Trigonal Au3In2Sn from first principles

The starting structure is that of Au5Sn (R32), with 2/5 of the Au replaced by In in one ordered arrangement.

Method
Our DFT code relaxed the cell in r2SCAN, with our DFT code's soft PAW datasets, plane waves to 500 eV, Gaussian smearing of 0.1 eV. A copy was also relaxed with the hybrid HSE06 (our DFT code).

Computing times, on virtual CPUs of a shared AMD EPYC server
Method | k-points | One run
r2SCAN (our DFT code) | 8×8×8 | 79 s on 1 CPU
r2SCAN (VASP) | 8×8×8 | not given
TM (VASP) | 8×8×8 | not given
r2SCAN+SOC (our DFT code) | 8×8×8 | 83 s on 2 CPUs
HSE06 (our DFT code) | 7×7×7 | 66 s on 6 CPUs
HSEsol+SOC (our DFT code) | 7×7×7 | 4.1 min on 16 CPUs
One run is the wall time to compute the 6-atom cell from scratch, at fixed geometry with those k-points, plus any analysis of its bands, orbitals and charges, which differs between methods.

The plasma energy is the unscreened one, from the bands' slopes on the Fermi surface, which was sampled on a fine grid of its own, and not on the k-mesh. It is not the plasmon's energy, which is shifted by transitions between bands. Among metals that have been measured, Drude fits to optical data mostly come within 10% of such values for simple and noble metals. They are up to about 40% lower for transition metals and their compounds, and lower still for strongly correlated ones. The mean over directions is a root mean square. Spin-orbit coupling can matter with Au: in tests on metals with 5d elements, it lowered the plasma energy by 5% typically and 17% at most. The product ρλ of resistivity and mean free path follows from the Fermi surface alone, which was sampled on a fine grid of its own, and not on the k-mesh. It assumes one mean free path λ for all electrons, and gives neither ρ nor λ by itself. The smaller it is, the less resistivity a thin film's or wire's surfaces add. As a guide to real films it is rough: among metals that have been measured, fits to resistivity against thickness match it for some, and are larger for most, at times tenfold. The mean over directions is a harmonic one. Spin-orbit coupling can matter with Au: in tests on W and Pt, it raised ρλ by 10 to 25%. HSE06 tends to make a metal's bands too wide and its moments too large, so a GGA is often nearer to measurement.

Structure
The crystal is trigonal (R32). Its primitive cell in extended XYZ format, in Å:
6
Lattice="3.2155 1.8565 3.7754 -3.2155 1.8565 3.7754 0 -3.713 3.7754" pbc="T T T"
In 0 0 8
In 0 0 3.326
Sn 0 0 0
Au 0.853 -1.477 5.663
Au 0.853 1.477 5.663
Au -1.705 0 5.663

Stability
At 0 K, PBEsol in our DFT code finds an imaginary vibration in a supercell of 48 atoms, which may only come from too few k-points, though local-orbital PBEsol in the program SIESTA finds no imaginary vibration at the zone centre.

Properties
Property | Method and value
Formation energy (eV/atom) | r2SCAN gives −0.100, HSE06 gives −0.066
Volume per atom (Å³) | r2SCAN gives 22.54, HSE06 gives 22.77
Drude plasma energy (mean over directions), in eV | r2SCAN gives 7.33
Resistivity times mean free path, ρλ (mean over directions), in 10⁻¹⁶ Ω m² | r2SCAN gives 10.5

It has no band gap in r2SCAN. It has none in HSE06 or HSEsol+SOC either.